Orthorhombic Zr3Ru from first principles

Zr3Ru was modelled from Nb3Ru (Immm) by replacing Nb by Zr.

We optimised the atoms and lattice with plane-wave r2SCAN in our DFT code, keeping the symmetry. For comparison we relaxed it with the hybrid HSE06 (our DFT code), PBEsol (our DFT code) and the machine-learned potential PET-MAD-S 1.6.

Computing times, on virtual CPUs of a shared Intel Xeon server
Method | k-points | One run
r2SCAN (our DFT code) | 12×12×12 | 84 s on 1 CPU
r2SCAN (VASP) | 12×12×12 | not given
PBEsol (our DFT code) | 12×12×12 | 2 min on 1 CPU
MS-PBEl (VASP) | 12×12×12 | not given
r2SCAN+SOC (our DFT code) | 12×12×12 | 2 min on 2 CPUs
HSE06 (our DFT code) | 10×10×10 | 78 s on 8 CPUs
PET-MAD-S 1.6 | n/a | under 1 s on 1 CPU
One run is the wall time to compute the 4-atom cell from scratch, at fixed geometry with those k-points, plus any analysis of its bands, orbitals and charges, which differs between methods.

The Fermi velocity is from interpolated bands, which at times puts it 10 to 20% too low. HSE06 tends to make a metal's bands too wide and its moments too large, so a GGA is often nearer to measurement. The density of states is a broadened average over interpolated bands, and can be 20% or more from the value at the Fermi level itself.

Property | r2SCAN | HSE06 | PBEsol | PET-MAD-S 1.6
Formation energy (eV/atom) | −0.334 | −0.384 | −0.303 | −0.333
Volume per atom (Å³) | 20.10 | 20.06 | 19.33 | 20.16
Bulk modulus (GPa) | n/a | n/a | 125 | 104
Density of states at E_F (states/eV per atom) | 0.92 | 0.77 | 0.98 | n/a
Shear modulus (GPa) | n/a | n/a | 58 | 53
Debye temperature from elasticity (K) | n/a | n/a | 332 | 319
Highest phonon at Γ (cm⁻¹) | 219 | 215 | 227 | 219
Mean Fermi velocity (10⁵ m/s) | 3.4 | 3.5 | 3.5 | n/a

It has no band gap in r2SCAN, and the states at the Fermi level are mainly Zr d. It has none in HSE06 either.

At 0 K, r2SCAN finds no imaginary vibration at the zone centre.

data_Zr3Ru
_symmetry_space_group_name_H-M 'Immm'
_symmetry_Int_Tables_number 71
_cell_length_a 3.336
_cell_length_b 4.906
_cell_length_c 9.827
_cell_angle_alpha 90
_cell_angle_beta 90
_cell_angle_gamma 90
loop_
_atom_site_label
_atom_site_fract_x
_atom_site_fract_y
_atom_site_fract_z
Zr1 0 0 0
Zr2 0 0.5 0.2214
Ru1 0 0 0.5